Relaxed structures: Sc4O5

Films of Sc4O5 with (001) faces were cut to different thicknesses. Each has the bulk's composition, and bare surfaces. The in-plane lattice was held at the bulk's, and all atoms relaxed.

The (001) surface of Sc4O5 (I4/m), 4.3 Å film, relaxed in r2SCAN:
18
Lattice="6.9464 0 0 0 6.9464 0 0 0 15.1556" pbc="T T F"
O 3.473 3.473 6.225
Sc 2.692 1.391 6.465
Sc 5.555 2.692 6.465
Sc 1.391 4.254 6.465
Sc 4.254 5.555 6.465
O 4.726 0.742 6.621
O 0.742 2.221 6.621
O 6.204 4.726 6.621
O 2.221 6.204 6.621
O 2.731 1.253 8.534
O 5.694 2.731 8.534
O 1.253 4.215 8.534
O 4.215 5.694 8.534
Sc 4.864 0.781 8.691
Sc 0.781 2.082 8.691
Sc 6.165 4.864 8.691
Sc 2.082 6.165 8.691
O 0 0 8.93

The (001) surface of Sc4O5 (I4/m), 4.3 Å film, relaxed in PBEsol:
18
Lattice="6.8988 0 0 0 6.8988 0 0 0 15.1556" pbc="T T F"
O 3.449 3.449 6.25
Sc 2.678 1.393 6.507
Sc 5.506 2.678 6.507
Sc 1.393 4.22 6.507
Sc 4.22 5.506 6.507
O 4.698 0.722 6.58
O 0.722 2.201 6.58
O 6.177 4.698 6.58
O 2.201 6.177 6.58
Sc 4.842 0.771 8.648
O 2.727 1.248 8.576
Sc 0.771 2.056 8.648
O 5.651 2.727 8.576
O 1.248 4.171 8.576
Sc 6.128 4.842 8.648
O 4.171 5.651 8.576
Sc 2.056 6.128 8.648
O 0 0 8.905

The (001) surface of Sc4O5 (I4/m), 6.5 Å film, relaxed in r2SCAN:
27
Lattice="6.9464 0 0 0 6.9464 0 0 0 17.3112" pbc="T T F"
O 3.473 3.473 6.283
O 4.677 0.748 6.475
O 0.748 2.269 6.475
O 6.198 4.677 6.475
O 2.269 6.198 6.475
Sc 2.677 1.394 6.559
Sc 5.553 2.677 6.559
Sc 1.394 4.269 6.559
Sc 4.269 5.553 6.559
O 0 0 8.656
Sc 4.927 0.703 8.656
O 2.77 1.329 8.656
Sc 0.703 2.019 8.656
O 5.617 2.77 8.656
O 1.329 4.177 8.656
Sc 6.243 4.927 8.656
O 4.177 5.617 8.656
Sc 2.019 6.243 8.656
O 4.677 0.748 10.836
Sc 2.677 1.394 10.752
O 0.748 2.269 10.836
Sc 5.553 2.677 10.752
Sc 1.394 4.269 10.752
O 6.198 4.677 10.836
Sc 4.269 5.553 10.752
O 2.269 6.198 10.836
O 3.473 3.473 11.028

The (001) surface of Sc4O5 (I4/m), 6.5 Å film, relaxed in PBEsol:
27
Lattice="6.8988 0 0 0 6.8988 0 0 0 17.3112" pbc="T T F"
O 3.449 3.449 6.287
O 4.653 0.738 6.478
O 0.738 2.246 6.478
O 6.16 4.653 6.478
O 2.246 6.16 6.478
Sc 2.664 1.383 6.581
Sc 5.515 2.664 6.581
Sc 1.383 4.235 6.581
Sc 4.235 5.515 6.581
O 0 0 8.656
Sc 4.892 0.693 8.656
O 2.755 1.335 8.656
Sc 0.693 2.006 8.656
O 5.564 2.755 8.656
O 1.335 4.144 8.656
Sc 6.206 4.892 8.656
O 4.144 5.564 8.656
Sc 2.006 6.206 8.656
Sc 2.664 1.383 10.73
Sc 5.515 2.664 10.73
Sc 1.383 4.235 10.73
Sc 4.235 5.515 10.73
O 4.653 0.738 10.833
O 0.738 2.246 10.833
O 6.16 4.653 10.833
O 2.246 6.16 10.833
O 3.449 3.449 11.024

The (001) surface of Sc4O5 (I4/m), 8.6 Å film, relaxed in r2SCAN:
36
Lattice="6.9464 0 0 0 6.9464 0 0 0 19.4667" pbc="T T F"
O 3.473 3.473 6.259
O 4.68 0.743 6.485
Sc 2.674 1.392 6.548
O 0.743 2.266 6.485
Sc 5.555 2.674 6.548
Sc 1.392 4.272 6.548
O 6.204 4.68 6.485
Sc 4.272 5.555 6.548
O 2.266 6.204 6.485
O 2.764 1.314 8.601
O 5.633 2.764 8.601
O 1.314 4.182 8.601
O 4.182 5.633 8.601
O 0 0 8.662
Sc 4.92 0.723 8.687
Sc 0.723 2.027 8.687
Sc 6.224 4.92 8.687
Sc 2.027 6.224 8.687
Sc 2.75 1.447 10.779
Sc 5.5 2.75 10.779
O 3.473 3.473 10.804
Sc 1.447 4.196 10.779
Sc 4.196 5.5 10.779
O 4.787 0.709 10.866
O 0.709 2.159 10.866
O 6.238 4.787 10.866
O 2.159 6.238 10.866
Sc 4.865 0.799 12.919
Sc 0.799 2.081 12.919
Sc 6.147 4.865 12.919
Sc 2.081 6.147 12.919
O 2.731 1.207 12.981
O 5.739 2.731 12.981
O 1.207 4.216 12.981
O 4.216 5.739 12.981
O 0 0 13.208

The (001) surface of Sc4O5 (I4/m), 8.6 Å film, relaxed in PBEsol:
36
Lattice="6.8988 0 0 0 6.8988 0 0 0 19.4667" pbc="T T F"
O 3.449 3.449 6.263
O 4.659 0.729 6.494
O 0.729 2.24 6.494
O 6.17 4.659 6.494
O 2.24 6.17 6.494
Sc 2.664 1.384 6.579
Sc 5.515 2.664 6.579
Sc 1.384 4.235 6.579
Sc 4.235 5.515 6.579
O 2.75 1.32 8.61
O 5.579 2.75 8.61
O 1.32 4.149 8.61
O 4.149 5.579 8.61
O 0 0 8.666
Sc 4.886 0.711 8.693
Sc 0.711 2.013 8.693
Sc 6.188 4.886 8.693
Sc 2.013 6.188 8.693
Sc 2.738 1.436 10.774
Sc 5.462 2.738 10.774
O 3.449 3.449 10.801
Sc 1.436 4.16 10.774
Sc 4.16 5.462 10.774
O 4.769 0.699 10.857
O 0.699 2.129 10.857
O 6.199 4.769 10.857
O 2.129 6.199 10.857
Sc 4.833 0.785 12.888
Sc 0.785 2.066 12.888
Sc 6.113 4.833 12.888
Sc 2.066 6.113 12.888
O 2.72 1.21 12.972
O 5.689 2.72 12.972
O 1.21 4.178 12.972
O 4.178 5.689 12.972
O 0 0 13.204
